Relaxed structures: GdNi2

In GdNi2, one Gd atom in 8 was replaced by Y, La or Lu. All runs used one cell of 24 atoms, in which the atoms and the lattice relaxed.

GdNi2 (Fd-3m), spin-polarized, relaxed in PBEsol:
{"group": "Fd-3m", "origin": 2, "cell": {"a": 7.077}, "sites": [["Gd", "8b", 0.125, 0.125, 0.625], ["Ni", "16c", 0, 0, 0]]}

GdNi2 (Fd-3m), spin-polarized, relaxed in HSE06:
{"group": "Fd-3m", "origin": 2, "cell": {"a": 7.224}, "sites": [["Gd", "8b", 0.125, 0.125, 0.625], ["Ni", "16c", 0, 0, 0]]}

Y substituting for Gd in GdNi2 (Fd-3m), 1 in 8, spin-polarized, relaxed in PBEsol:
{"group": "P-43m", "cell": {"a": 7.076}, "sites": [["Gd", "3d", 0, 0, 0.5], ["Gd", "4e", 0.2495, 0.2495, 0.2495], ["Ni", "4e", 0.1251, 0.1251, 0.8749], ["Ni", "12i", 0.1255, 0.3753, 0.6247], ["Y", "1b", 0.5, 0.5, 0.5]]}

Y substituting for Gd in GdNi2 (Fd-3m), 1 in 8, spin-polarized, relaxed in HSE06:
{"group": "P-43m", "cell": {"a": 7.213}, "sites": [["Gd", "3d", 0, 0, 0.5], ["Gd", "4e", 0.2502, 0.2502, 0.2502], ["Ni", "4e", 0.1251, 0.1251, 0.8749], ["Ni", "12i", 0.126, 0.3754, 0.6246], ["Y", "1b", 0.5, 0.5, 0.5]]}

La substituting for Gd in GdNi2 (Fd-3m), 1 in 8, spin-polarized, relaxed in PBEsol:
{"group": "P-43m", "cell": {"a": 7.096}, "sites": [["Gd", "3d", 0, 0, 0.5], ["Gd", "4e", 0.2497, 0.2497, 0.2497], ["La", "1b", 0.5, 0.5, 0.5], ["Ni", "4e", 0.1247, 0.1247, 0.8753], ["Ni", "12i", 0.1216, 0.3734, 0.6266]]}

La substituting for Gd in GdNi2 (Fd-3m), 1 in 8, spin-polarized, relaxed in HSE06:
{"group": "P-43m", "cell": {"a": 7.235}, "sites": [["Gd", "3d", 0, 0, 0.5], ["Gd", "4e", 0.2496, 0.2496, 0.2496], ["La", "1b", 0.5, 0.5, 0.5], ["Ni", "4e", 0.1248, 0.1248, 0.8752], ["Ni", "12i", 0.1213, 0.3736, 0.6264]]}

Lu substituting for Gd in GdNi2 (Fd-3m), 1 in 8, spin-polarized, relaxed in PBEsol:
{"group": "P-43m", "cell": {"a": 7.064}, "sites": [["Gd", "3d", 0, 0, 0.5], ["Gd", "4e", 0.2501, 0.2501, 0.2501], ["Lu", "1b", 0.5, 0.5, 0.5], ["Ni", "4e", 0.1252, 0.1252, 0.8748], ["Ni", "12i", 0.1276, 0.3761, 0.6239]]}

Lu substituting for Gd in GdNi2 (Fd-3m), 1 in 8, spin-polarized, relaxed in HSE06:
{"group": "P-43m", "cell": {"a": 7.201}, "sites": [["Gd", "3d", 0, 0, 0.5], ["Gd", "4e", 0.2509, 0.2509, 0.2509], ["Lu", "1b", 0.5, 0.5, 0.5], ["Ni", "4e", 0.1251, 0.1251, 0.8749], ["Ni", "12i", 0.1276, 0.376, 0.624]]}
